Relaxed structures from a DFT study of interstitial Ti in C (Fd-3m)

They can include metastable forms and reference structures, such as a clean host or a free molecule. Learned potentials proposed many of the starting structures, and made any amorphous part.

A periodic cell (C128Ti, charge -4), relaxed in r2SCAN with forces of up to 0.29 eV/Å left:
129
Lattice="7.1195 -7.1195 0 7.1195 0 7.1195 0 -7.1195 7.1195" pbc="T T T"
C 4.904 -4 1.336
C 3.113 -2.262 1.297
C 1.327 -0.443 1.328
C 6.704 -5.761 1.368
C 7.555 -8.459 2.22
C 5.791 -6.67 2.231
C 4.008 -4.892 2.217
C 2.212 -3.124 2.219
C 3.008 -0.543 3.018
C 6.673 -7.56 3.115
C 4.899 -5.783 3.115
C 8.447 -5.784 3.117
C 3.117 -4.014 3.106
C 6.677 -4.003 3.113
C 4.904 -2.27 3.068
C 1.331 -2.226 3.117
C 7.604 -10.203 3.998
C 9.306 -8.476 3.983
C 5.793 -8.447 4.007
C 4.012 -6.675 4.006
C 7.557 -6.672 4.006
C 2.233 -4.893 4.007
C 5.783 -4.897 4.003
C 4.002 -3.127 3.987
C 4.758 -0.649 4.632
C 6.707 -9.307 4.917
C 4.9 -7.567 4.897
C 8.441 -7.566 4.897
C 3.124 -5.784 4.895
C 6.668 -5.78 4.899
C 1.377 -3.981 4.909
C 4.893 -4.006 4.887
C 8.41 -3.973 4.889
C 3.1 -2.24 4.884
C 6.667 -2.222 4.881
C 9.945 -5.635 5.063
C 11.107 -8.464 5.718
C 7.648 -11.972 5.827
C 5.823 -10.175 5.809
C 9.36 -10.227 5.779
C 4.011 -8.465 5.787
C 7.581 -8.436 5.784
C 2.234 -6.673 5.787
C 5.782 -6.678 5.783
C 9.264 -6.68 5.803
C 4.01 -4.894 5.786
C 7.534 -4.887 5.794
C 5.778 -3.112 5.776
C 10.669 -4.878 5.914
C 10.256 -7.542 6.64
C 6.717 -11.094 6.707
C 4.907 -9.348 6.674
C 8.476 -9.328 6.677
C 3.118 -7.573 6.665
C 6.675 -7.568 6.676
C 1.373 -5.77 6.694
C 4.894 -5.792 6.673
C 8.403 -5.794 6.707
C 3.125 -4.003 6.676
C 6.656 -4.004 6.676
C 10.141 -3.957 6.747
C 4.894 -2.21 6.651
C 8.426 -2.204 6.664
C 6.728 -0.454 6.697
C 12.206 -5.845 6.872
C 5.781 -8.477 7.545
C 7.598 -13.798 7.59
C 5.821 -11.981 7.623
C 9.357 -12.02 7.569
C 3.989 -10.245 7.559
C 7.593 -10.218 7.582
C 11.134 -10.233 7.564
C 2.212 -8.459 7.553
C 9.371 -8.441 7.557
C 12.903 -8.449 7.557
C 4.002 -6.691 7.553
C 7.542 -6.67 7.58
C 11.17 -6.67 7.581
C 5.776 -4.904 7.57
C 9.301 -4.876 7.612
C 7.545 -3.112 7.566
C 4.904 -7.611 8.406
C 3.094 -5.793 8.436
C 10.24 -5.775 8.448
C 6.663 -2.228 8.444
C 8.475 -11.122 8.47
C 6.692 -9.345 8.453
C 10.252 -9.345 8.455
C 8.467 -7.562 8.452
C 12.018 -7.569 8.466
C 6.666 -5.798 8.457
C 4.892 -4.024 8.467
C 8.418 -4.013 8.477
C 9.306 -13.815 9.321
C 11.104 -12.082 9.33
C 5.782 -10.252 9.326
C 12.907 -10.238 9.341
C 3.972 -8.522 9.276
C 7.582 -8.452 9.347
C 11.141 -8.454 9.342
C 5.782 -6.72 9.286
C 9.354 -6.673 9.342
C 7.56 -4.893 9.348
C 7.58 -12.013 9.364
C 9.37 -10.242 9.357
C 4.744 -6.053 10.017
C 8.466 -9.347 10.237
C 12.015 -9.333 10.224
C 6.681 -7.568 10.229
C 10.244 -7.568 10.233
C 8.462 -5.782 10.235
C 6.744 -3.974 10.221
C 10.261 -11.16 10.258
C 4.01 -6.999 10.807
C 9.281 -11.999 11.131
C 7.546 -10.22 11.129
C 11.178 -10.227 11.124
C 5.789 -8.508 11.077
C 9.357 -8.462 11.129
C 7.577 -6.659 11.138
C 13.151 -11.758 11.243
C 12.235 -10.91 11.924
Ti 11.906 -12.898 11.99
C 10.246 -9.36 12.025
C 8.464 -7.563 12.016
C 6.827 -5.697 12.087
C 9.308 -10.199 12.92
C 7.56 -8.45 12.901
C 13.118 -13.664 13.152

A periodic cell (C128Ti, charge -3, net moment 1 μB), relaxed in r2SCAN with forces of up to 0.30 eV/Å left:
129
Lattice="7.1195 -7.1195 0 7.1195 0 7.1195 0 -7.1195 7.1195" pbc="T T T"
C 4.904 -4.001 1.334
C 3.112 -2.258 1.302
C 1.332 -0.445 1.332
C 6.708 -5.765 1.37
C 7.556 -8.46 2.22
C 5.793 -6.672 2.232
C 4.008 -4.895 2.219
C 2.214 -3.125 2.219
C 3.006 -0.541 3.019
C 6.675 -7.563 3.118
C 4.899 -5.785 3.114
C 8.442 -5.784 3.112
C 3.118 -4.013 3.108
C 6.676 -4.003 3.113
C 4.905 -2.27 3.069
C 1.331 -2.228 3.115
C 7.599 -10.208 4
C 9.308 -8.476 3.986
C 5.793 -8.449 4.008
C 4.01 -6.675 4.005
C 7.558 -6.674 4.005
C 2.234 -4.891 4.006
C 5.783 -4.895 4.003
C 4.003 -3.127 3.989
C 4.758 -0.652 4.639
C 6.707 -9.311 4.914
C 4.899 -7.566 4.895
C 8.444 -7.565 4.896
C 3.121 -5.785 4.894
C 6.668 -5.783 4.897
C 1.373 -3.982 4.908
C 4.894 -4.006 4.889
C 8.408 -3.974 4.885
C 3.097 -2.242 4.885
C 6.67 -2.221 4.881
C 9.95 -5.638 5.033
C 11.106 -8.468 5.718
C 7.648 -11.971 5.829
C 5.818 -10.175 5.818
C 9.358 -10.229 5.782
C 4.008 -8.459 5.785
C 7.578 -8.437 5.784
C 2.234 -6.673 5.788
C 5.782 -6.676 5.785
C 9.277 -6.675 5.801
C 4.009 -4.896 5.784
C 7.539 -4.887 5.791
C 5.779 -3.109 5.777
C 10.257 -7.543 6.644
C 6.709 -11.092 6.707
C 4.902 -9.344 6.68
C 8.475 -9.33 6.677
C 3.117 -7.571 6.667
C 6.676 -7.566 6.676
C 1.375 -5.772 6.698
C 4.894 -5.79 6.674
C 8.411 -5.794 6.705
C 3.126 -4.003 6.677
C 6.658 -4.004 6.676
C 10.14 -3.942 6.732
C 4.894 -2.213 6.652
C 8.428 -2.206 6.663
C 6.737 -0.461 6.704
C 12.213 -5.859 6.881
C 5.783 -8.472 7.547
C 7.601 -13.801 7.593
C 5.819 -11.983 7.625
C 9.358 -12.017 7.571
C 3.994 -10.242 7.556
C 7.589 -10.219 7.579
C 11.133 -10.234 7.564
C 2.214 -8.461 7.555
C 12.907 -8.455 7.559
C 9.368 -8.443 7.557
C 4.003 -6.691 7.552
C 7.547 -6.671 7.579
C 11.173 -6.677 7.578
C 5.779 -4.902 7.571
C 9.303 -4.883 7.601
C 7.549 -3.114 7.566
C 4.904 -7.611 8.41
C 3.098 -5.794 8.438
C 10.245 -5.779 8.447
C 6.662 -2.231 8.45
C 8.475 -11.121 8.468
C 6.687 -9.343 8.455
C 10.25 -9.343 8.456
C 8.466 -7.562 8.452
C 12.017 -7.576 8.466
C 6.67 -5.798 8.46
C 4.893 -4.028 8.467
C 8.43 -4.016 8.472
C 9.308 -13.813 9.322
C 11.106 -12.08 9.332
C 5.783 -10.252 9.326
C 12.906 -10.242 9.345
C 3.975 -8.519 9.28
C 7.579 -8.452 9.347
C 11.139 -8.454 9.345
C 5.79 -6.72 9.292
C 9.353 -6.67 9.342
C 7.56 -4.898 9.348
C 7.578 -12.015 9.361
C 9.368 -10.241 9.357
C 4.758 -6.042 10.031
C 8.466 -9.345 10.237
C 12.016 -9.333 10.223
C 6.681 -7.569 10.231
C 10.242 -7.565 10.233
C 8.46 -5.784 10.238
C 6.731 -3.978 10.222
C 10.256 -11.153 10.254
C 4.013 -6.992 10.806
C 9.271 -11.997 11.118
C 7.546 -10.22 11.127
C 11.168 -10.217 11.123
C 5.79 -8.509 11.079
C 9.354 -8.456 11.128
C 7.573 -6.66 11.142
C 13.121 -11.762 11.25
C 12.203 -10.921 11.949
Ti 11.902 -12.918 12.007
C 10.243 -9.348 12.021
C 8.46 -7.562 12.015
C 6.825 -5.707 12.098
C 9.3 -10.194 12.917
C 7.561 -8.452 12.902
C 10.687 -11.93 12.952
C 13.132 -13.673 13.157

A periodic cell (C128Ti, charge +2), relaxed in r2SCAN with forces of up to 0.12 eV/Å left:
129
Lattice="7.1195 -7.1195 0 7.1195 0 7.1195 0 -7.1195 7.1195" pbc="T T T"
C 6.69 -5.804 1.337
C 4.906 -4.021 1.344
C 3.129 -2.243 1.345
C 1.352 -0.467 1.344
C 7.579 -8.475 2.232
C 5.792 -6.699 2.219
C 4.016 -4.911 2.233
C 2.239 -3.133 2.233
C 6.683 -7.586 3.111
C 4.907 -5.81 3.112
C 8.471 -5.799 3.112
C 3.13 -4.027 3.116
C 6.694 -4.022 3.114
C 1.346 -2.244 3.116
C 4.913 -2.244 3.117
C 3.13 -0.461 3.117
C 7.573 -10.247 4.013
C 5.798 -8.476 4.013
C 9.346 -8.463 3.989
C 4.015 -6.693 4.015
C 7.569 -6.687 3.992
C 2.243 -4.917 4.013
C 5.806 -4.924 3.99
C 4.03 -3.145 3.987
C 3.133 -2.244 4.83
C 6.669 -9.358 4.89
C 4.905 -7.589 4.9
C 8.453 -7.567 4.879
C 3.136 -5.826 4.888
C 6.69 -5.805 4.891
C 10.244 -5.784 4.891
C 1.334 -4.04 4.894
C 4.929 -4.044 4.875
C 8.473 -4.021 4.901
C 6.712 -2.25 4.89
C 4.927 -0.447 4.894
C 9.338 -10.283 5.699
C 7.516 -8.441 5.747
C 11.171 -8.449 5.703
C 9.326 -6.634 5.749
C 4.053 -4.985 5.74
C 5.867 -3.168 5.741
C 7.576 -12.034 5.808
C 5.793 -10.249 5.799
C 4.016 -8.474 5.798
C 2.241 -6.698 5.799
C 5.795 -6.701 5.782
C 7.583 -4.912 5.782
C 6.683 -11.139 6.688
C 4.905 -9.361 6.687
C 8.305 -9.265 6.673
C 3.131 -7.587 6.688
C 6.659 -7.564 6.679
C 10.156 -7.425 6.671
C 1.354 -5.809 6.689
C 4.933 -5.839 6.677
C 8.45 -5.774 6.679
C 12.025 -5.796 6.688
C 3.225 -4.198 6.654
C 6.723 -4.048 6.678
C 10.248 -4.02 6.688
C 5.079 -2.336 6.655
C 8.473 -2.245 6.688
C 6.695 -0.467 6.689
Ti 10.258 -9.383 7.128
C 9.055 -8.171 7.518
C 4.342 -3.457 7.481
C 7.58 -13.816 7.575
C 9.38 -12.059 7.581
C 5.795 -12.03 7.577
C 4.016 -10.251 7.575
C 7.55 -10.231 7.583
C 2.24 -8.475 7.576
C 5.786 -8.468 7.576
C 12.943 -8.496 7.58
C 4.024 -6.705 7.575
C 11.116 -6.666 7.582
C 7.529 -6.646 7.582
C 5.853 -4.971 7.582
C 9.352 -4.903 7.576
C 7.589 -3.141 7.575
C 8.487 -11.123 8.457
C 6.671 -9.351 8.477
C 4.907 -7.585 8.47
C 12.008 -7.602 8.456
C 8.372 -7.484 8.527
C 3.142 -5.82 8.475
C 6.692 -5.806 8.475
C 10.238 -5.787 8.476
C 5.01 -4.123 8.514
C 8.472 -4.022 8.47
C 6.705 -2.256 8.474
C 10.223 -9.341 8.866
C 7.582 -12.028 9.341
C 9.358 -13.816 9.352
C 11.149 -12.057 9.374
C 5.794 -10.252 9.352
C 12.94 -10.265 9.374
C 4.017 -8.474 9.352
C 7.548 -8.46 9.381
C 5.794 -6.697 9.364
C 9.343 -6.665 9.38
C 7.581 -4.91 9.364
C 9.329 -10.264 9.457
C 11.147 -8.447 9.457
C 10.261 -11.163 10.28
C 8.44 -9.35 10.288
C 12.047 -9.375 10.279
C 6.678 -7.578 10.264
C 10.236 -7.555 10.287
C 4.914 -5.813 10.26
C 8.466 -5.79 10.263
C 6.699 -4.026 10.26
C 11.131 -13.808 11.132
C 9.359 -12.034 11.133
C 12.919 -12.034 11.148
C 7.575 -10.252 11.136
C 5.802 -8.479 11.133
C 11.144 -10.261 11.157
C 9.348 -8.465 11.162
C 7.574 -6.689 11.151
C 12.031 -11.145 12.039
C 10.249 -9.364 12.035
C 8.466 -7.58 12.041
C 6.688 -5.803 12.038
C 12.918 -13.811 12.928
C 11.133 -12.028 12.917
C 9.358 -10.253 12.918
C 7.582 -8.477 12.919

A periodic cell (C128Ti, charge +2, net moment 2 μB), relaxed in r2SCAN with forces of up to 0.25 eV/Å left:
129
Lattice="7.1195 -7.1195 0 7.1195 0 7.1195 0 -7.1195 7.1195" pbc="T T T"
C 6.693 -5.81 1.341
C 4.911 -4.027 1.341
C 3.131 -2.245 1.345
C 1.353 -0.468 1.346
C 7.582 -8.478 2.235
C 5.801 -6.705 2.229
C 4.023 -4.914 2.234
C 2.241 -3.136 2.231
C 6.693 -7.593 3.125
C 4.916 -5.817 3.116
C 8.477 -5.809 3.125
C 3.139 -4.046 3.099
C 6.702 -4.031 3.118
C 4.932 -2.252 3.098
C 1.349 -2.248 3.12
C 3.134 -0.463 3.12
C 4.069 -3.183 3.937
C 7.575 -10.249 4.017
C 5.798 -8.478 4.019
C 9.364 -8.48 3.994
C 4.024 -6.7 4.019
C 7.586 -6.704 4.015
C 2.243 -4.939 3.995
C 5.821 -4.939 3.995
C 3.195 -2.306 4.728
C 6.682 -9.364 4.915
C 4.911 -7.592 4.908
C 8.476 -7.591 4.923
C 3.14 -5.835 4.888
C 6.702 -5.817 4.903
C 10.249 -5.796 4.913
C 1.33 -4.069 4.865
C 4.946 -4.06 4.874
C 8.477 -4.027 4.908
C 6.72 -2.252 4.889
C 4.955 -0.444 4.866
C 2.32 -3.334 5.598
C 4.218 -1.429 5.602
C 7.575 -12.036 5.805
C 5.793 -10.251 5.802
C 4.018 -8.476 5.8
C 7.534 -8.443 5.812
C 2.241 -6.702 5.798
C 5.798 -6.701 5.794
C 9.325 -6.65 5.811
C 4.068 -4.997 5.751
C 7.583 -4.915 5.794
C 5.879 -3.183 5.751
C 3.196 -4.203 6.627
C 5.087 -2.306 6.629
C 6.683 -11.138 6.69
C 4.905 -9.362 6.691
C 3.131 -7.589 6.688
C 6.656 -7.554 6.701
C 1.349 -5.813 6.686
C 4.932 -5.835 6.682
C 8.44 -5.771 6.7
C 12.024 -5.796 6.689
C 6.72 -4.045 6.682
C 10.248 -4.02 6.691
C 8.475 -2.246 6.689
C 6.699 -0.463 6.685
Ti 10.178 -9.298 6.755
C 8.25 -9.224 6.83
C 10.113 -7.37 6.821
C 4.22 -3.332 7.504
C 7.582 -13.818 7.575
C 9.365 -12.059 7.573
C 5.799 -12.035 7.575
C 4.017 -10.253 7.577
C 7.535 -10.241 7.611
C 2.24 -8.476 7.577
C 5.781 -8.466 7.586
C 12.944 -8.481 7.572
C 4.02 -6.702 7.577
C 7.529 -6.645 7.6
C 11.123 -6.65 7.609
C 5.824 -4.94 7.576
C 9.35 -4.898 7.586
C 7.587 -3.136 7.577
C 9.145 -8.265 7.79
C 8.476 -11.131 8.463
C 6.655 -9.353 8.499
C 4.903 -7.58 8.473
C 12.014 -7.593 8.46
C 3.134 -5.814 8.471
C 6.673 -5.787 8.484
C 10.239 -5.771 8.497
C 4.956 -4.068 8.49
C 8.467 -4.017 8.473
C 6.699 -2.249 8.471
C 8.349 -7.462 8.591
C 10.112 -9.231 8.683
C 7.586 -12.039 9.349
C 9.36 -13.818 9.355
C 11.133 -12.037 9.364
C 5.798 -10.261 9.353
C 12.922 -10.25 9.364
C 9.325 -10.241 9.402
C 4.02 -8.476 9.351
C 7.529 -8.454 9.408
C 11.123 -8.444 9.403
C 5.784 -6.686 9.369
C 9.337 -6.645 9.408
C 7.57 -4.899 9.369
C 10.249 -11.139 10.257
C 8.44 -9.353 10.284
C 12.024 -9.364 10.256
C 6.674 -7.571 10.267
C 10.239 -7.555 10.282
C 4.901 -5.797 10.256
C 8.458 -5.788 10.266
C 6.684 -4.014 10.256
C 11.134 -13.809 11.135
C 9.36 -12.035 11.137
C 12.911 -12.027 11.146
C 7.583 -10.261 11.138
C 11.135 -10.252 11.144
C 5.823 -8.478 11.115
C 9.351 -8.467 11.155
C 7.57 -6.685 11.155
C 12.025 -11.139 12.033
C 10.248 -9.363 12.034
C 8.467 -7.581 12.036
C 6.684 -5.797 12.04
C 12.921 -13.809 12.923
C 11.135 -12.028 12.921
C 9.36 -10.254 12.919
C 7.587 -8.477 12.917

A periodic cell (C280Ti, charge +2), relaxed in r2SCAN:
281
Lattice="0 -7.1195 10.6792 -7.1195 -10.6792 0 10.6792 0 -7.1195" pbc="T T T"
C 3.997 -10.223 -6.687
C 9.332 -1.324 -6.705
C 3.104 -9.31 -5.813
C 4.893 -7.559 -5.783
C 6.675 -5.785 -5.782
C 8.439 -4.025 -5.806
C 9.325 -3.146 -4.994
C 2.184 -10.158 -4.95
C 3.998 -8.443 -4.9
C 5.785 -6.673 -4.893
C 7.565 -4.897 -4.889
C 5.777 -3.112 -4.901
C 7.491 -1.295 -4.95
C 3.013 -10.952 -4.026
C 1.296 -9.296 -4.013
C 4.888 -9.336 -4.006
C 3.11 -7.555 -4.008
C 6.674 -7.565 -4.004
C 4.895 -5.782 -4.006
C 6.67 -4 -4.007
C 4.89 -2.223 -4.006
C 8.283 -2.123 -4.026
C 6.629 -0.408 -4.011
Ti 10.237 -2.229 -3.551
C 1.905 -11.695 -3.19
C 0.366 -10.155 -3.108
C 3.979 -10.204 -3.108
C 5.782 -8.453 -3.114
C 2.21 -8.435 -3.118
C 0.439 -6.667 -3.118
C 4.005 -6.671 -3.118
C 7.568 -6.677 -3.115
C 2.226 -4.895 -3.119
C 5.787 -4.893 -3.117
C 4.006 -3.116 -3.118
C 7.538 -3.09 -3.109
C 5.767 -1.322 -3.115
C -2.236 -11.116 -2.222
C 4.872 -11.143 -2.228
C 1.221 -11.01 -2.17
C -0.491 -9.301 -2.221
C 3.098 -9.32 -2.213
C 1.326 -7.553 -2.226
C 4.894 -7.561 -2.227
C -0.447 -5.783 -2.228
C 3.117 -5.783 -2.231
C 6.681 -5.781 -2.23
C 1.337 -4.007 -2.231
C 4.898 -4.004 -2.23
C 8.476 -3.984 -2.229
C 3.118 -2.227 -2.229
C 6.655 -2.208 -2.214
C 3.107 -12.895 -1.809
C 0.409 -11.993 -1.309
C -1.354 -10.222 -1.328
C 2.205 -10.198 -1.311
C 5.777 -10.241 -1.34
C -3.121 -8.451 -1.328
C 7.564 -8.458 -1.338
C 0.432 -8.441 -1.335
C 4.002 -8.446 -1.333
C -1.336 -6.673 -1.335
C 2.227 -6.674 -1.342
C 5.79 -6.673 -1.34
C 0.449 -4.9 -1.345
C 4.012 -4.897 -1.344
C 7.574 -4.889 -1.342
C 2.233 -3.12 -1.345
C 5.783 -3.111 -1.337
C 4.004 -1.335 -1.337
C 2.201 -13.812 -1.221
C 4.022 -11.988 -1.221
C 6.677 -7.566 -0.451
C 1.34 -5.793 -0.457
C 4.901 -5.785 -0.453
C -0.442 -4.015 -0.462
C 3.126 -4.011 -0.459
C 1.345 -2.23 -0.46
C 4.899 -2.224 -0.45
C 3.13 -14.715 -0.398
C 1.299 -12.887 -0.395
C 4.923 -12.919 -0.396
C -4.003 -11.124 -0.449
C -0.468 -11.112 -0.427
C 3.098 -11.087 -0.395
C -2.236 -9.34 -0.437
C 1.323 -9.324 -0.43
C 4.889 -9.343 -0.447
C -4.007 -7.564 -0.437
C -0.449 -7.566 -0.448
C 3.115 -7.561 -0.446
C -2.225 -5.788 -0.446
C 8.463 -5.786 -0.448
C 6.679 -3.999 -0.449
C -1.339 -8.455 0.447
C 5.786 -8.456 0.437
C 2.223 -8.449 0.449
C -3.114 -6.675 0.449
C 0.45 -6.692 0.429
C 4.013 -6.678 0.436
C 7.568 -6.676 0.437
C -1.326 -4.909 0.431
C 2.242 -4.911 0.424
C 5.794 -4.897 0.435
C 0.462 -3.133 0.413
C 4.024 -3.121 0.426
C 2.238 -1.344 0.431
C 0.428 -13.788 0.464
C 4.014 -13.804 0.475
C -1.345 -12.01 0.454
C 2.211 -11.999 0.476
C 5.798 -12.016 0.465
C -3.121 -10.235 0.451
C 0.436 -10.226 0.456
C 4.001 -10.216 0.464
C -4.898 -8.454 0.451
C 9.348 -4.911 0.463
C 1.333 -14.682 1.34
C -3.97 -12.916 1.305
C -0.456 -12.901 1.347
C 3.113 -12.9 1.349
C -5.767 -11.108 1.315
C -2.229 -11.123 1.341
C 4.894 -11.122 1.342
C -4.008 -9.344 1.34
C -0.45 -9.342 1.341
C 3.111 -9.336 1.344
C 6.672 -9.347 1.326
C -2.227 -7.568 1.337
C 1.339 -7.572 1.333
C 4.898 -7.568 1.327
C 8.456 -7.566 1.327
C -0.434 -5.82 1.307
C 3.129 -5.798 1.326
C 6.681 -5.784 1.325
C 10.237 -5.794 1.343
C 1.361 -4.032 1.304
C 4.909 -4.01 1.325
C -0.443 -2.229 1.257
C 1.325 -11.115 1.352
C -6.646 -11.994 2.128
C 4.004 -15.575 2.23
C -1.335 -13.796 2.227
C 2.222 -13.789 2.227
C -3.109 -12.02 2.222
C 0.439 -12.01 2.234
C 4.005 -12.011 2.233
C -4.896 -10.234 2.232
C -1.338 -10.234 2.23
C 2.223 -10.231 2.233
C 5.784 -10.234 2.223
C -3.117 -8.456 2.228
C 0.447 -8.459 2.227
C 4.008 -8.458 2.222
C 7.561 -8.456 2.211
C -1.329 -6.686 2.221
C 2.246 -6.7 2.218
C 5.793 -6.679 2.212
C 9.343 -6.675 2.22
C 0.488 -4.976 2.167
C 4.033 -4.916 2.213
C 7.564 -4.892 2.22
C 2.304 -3.159 2.166
C 1.332 -16.457 3.105
C -0.444 -14.682 3.113
C 3.113 -14.674 3.111
C -5.611 -13.008 3.087
C -2.222 -12.908 3.116
C 1.332 -12.899 3.117
C 4.895 -12.902 3.121
C -4 -11.13 3.116
C -0.449 -11.123 3.119
C 3.113 -11.123 3.119
C 6.672 -11.126 3.111
C -2.227 -9.346 3.117
C 1.335 -9.346 3.119
C 4.89 -9.347 3.107
C 8.448 -9.345 3.097
C -0.441 -7.574 3.116
C 3.128 -7.58 3.113
C 6.672 -7.565 3.1
C -2.218 -5.793 3.114
C 1.375 -5.835 3.108
C 4.911 -5.799 3.107
C -0.341 -4.18 3.087
C 3.164 -4.045 3.105
C 0.77 -3.441 3.915
C -1.332 -15.575 3.998
C 2.218 -15.553 3.988
C -3.099 -13.808 4.004
C 0.442 -13.787 4.002
C 4.003 -13.789 4.006
C -4.869 -12.04 4.012
C -1.336 -12.014 4.006
C 2.223 -12.012 4.007
C 5.785 -12.012 4.007
C -3.116 -10.237 4.006
C 0.444 -10.235 4.008
C 4.004 -10.236 4.004
C 7.554 -10.23 3.989
C -1.334 -8.459 4.006
C 2.23 -8.463 4.006
C 5.775 -8.458 3.985
C 0.46 -6.696 4.005
C 4.028 -6.699 4
C 7.553 -6.663 3.985
C 2.304 -4.975 4.009
C -1.308 -4.925 4.011
C -0.453 -16.454 4.889
C -2.218 -14.688 4.896
C 1.328 -14.669 4.888
C -3.986 -12.92 4.907
C -0.447 -12.9 4.894
C 3.113 -12.901 4.895
C -2.226 -11.126 4.896
C 1.334 -11.124 4.896
C 4.892 -11.125 4.894
C -4.01 -9.349 4.892
C -0.445 -9.348 4.896
C 3.116 -9.349 4.895
C 6.647 -9.339 4.867
C -2.223 -7.569 4.894
C 1.344 -7.578 4.899
C 4.898 -7.575 4.888
C 8.433 -7.543 4.866
C -0.428 -5.809 4.907
C 3.157 -5.829 4.897
C 1.447 -4.119 4.945
C -3.107 -15.58 5.787
C 0.426 -15.547 5.776
C -4.865 -13.811 5.807
C -1.339 -13.786 5.784
C 2.221 -13.786 5.782
C -3.111 -12.016 5.789
C 0.443 -12.012 5.783
C 4.004 -12.014 5.784
C -1.336 -10.236 5.784
C 2.226 -10.237 5.784
C 0.448 -8.462 5.786
C 4.005 -8.459 5.783
C -1.329 -6.686 5.788
C 2.237 -6.693 5.79
C 5.765 -6.659 5.777
C 0.464 -4.93 5.808
C -2.234 -16.454 6.677
C -3.99 -14.69 6.692
C -0.459 -14.667 6.673
C -2.225 -12.901 6.678
C 1.332 -12.899 6.672
C -4.007 -11.129 6.675
C -0.446 -11.124 6.673
C 3.115 -11.124 6.673
C -2.226 -9.348 6.671
C 1.336 -9.349 6.674
C -0.441 -7.573 6.677
C 3.117 -7.573 6.678
C 1.345 -5.806 6.691
C -3.12 -17.351 7.566
C -4.89 -15.58 7.575
C -1.359 -15.548 7.567
C -3.114 -13.79 7.575
C -1.335 -12.013 7.563
C -3.116 -10.236 7.56
C 0.446 -10.237 7.561
C -1.335 -8.459 7.561
C 2.227 -8.461 7.565
C 0.449 -6.688 7.572
C -0.444 -9.347 8.449
C -4.006 -16.465 8.461
C -5.778 -14.689 8.471
C -2.236 -14.672 8.461
C -3.999 -12.903 8.468
C -2.226 -11.126 8.45
C 1.338 -7.572 8.456
C -4.896 -17.356 9.346
C -3.111 -12.014 9.348
C -1.335 -10.237 9.335
C 0.447 -8.459 9.338
C -4.893 -13.794 9.356
C -5.784 -16.461 10.234
C -0.446 -7.56 10.221
